Crystal record: Co3PbC (Pm-3m)

This crystal was built from Co3SnC (Pm-3m) by replacing Sn by Zn, then replacing Zn by Pb.

We optimised the atoms and lattice with plane-wave PBE in VASP, keeping the symmetry. For comparison we relaxed it with the machine-learned potential SevenNet-0, r2SCAN (GPAW) and PBEsol (GPAW).

Computing times, on virtual CPUs of a shared server
Method | k-points | One run
PBE (VASP) | 11×11×11 | not given
PBEsol (GPAW) | 11×11×11 | 3.4 min on 2 CPUs
r2SCAN (GPAW) | 11×11×11 | 2.7 min on 8 CPUs
SevenNet-0 | n/a | under 1 s on 1 CPU
One run is the wall time to compute the 5-atom cell from scratch, at fixed geometry with those k-points, plus any analysis of its bands, orbitals and charges, which differs between methods.

The density of states is a broadened average over interpolated bands, and can be 20% or more from the value at the Fermi level itself. The formation energy's elemental references include diamond-cubic C. Bulk Co3PbC was computed with parallel spins. At its relaxed geometry under PBE, the lower of two antiparallel starts ends about 20 meV per magnetic atom higher, and no other order was tried.

Property | Method and value
Formation energy (eV/atom) | PBE gives 0.238, SevenNet-0 gives 0.249, PBEsol gives 0.192
Spin moment per atom (μB) | PBE gives 0.44, r2SCAN gives 0.63, PBEsol gives 0.33
Volume per atom (Å³) | PBE gives 11.87, SevenNet-0 gives 11.89, PBEsol gives 11.41
Bulk modulus (GPa) | PBE gives 181, SevenNet-0 gives 154
Density of states at E_F (states/eV per atom) | PBE gives 0.77, r2SCAN gives 0.47, PBEsol gives 0.84
Shear modulus (GPa) | PBE gives 75, SevenNet-0 gives 35
Debye temperature from elasticity (K) | PBE gives 381, SevenNet-0 gives 264

It has no band gap in PBE, and the states at the Fermi level are mainly Co d.

At 0 K, SevenNet-0 finds it unstable, with imaginary vibration in a supercell of 40 atoms (down to 73i cm⁻¹). In PBE it is unstable against its elements.

The crystal is cubic (Pm-3m). Its primitive cell in POSCAR format:
Co3PbC
1.0
-3.9006 0 0
0 -3.9006 0
0 0 3.9006
C Co Pb
1 3 1
Direct
0.5 0.5 0.5
0 0.5 0.5
0.5 0.5 0
0.5 0 0.5
0 0 0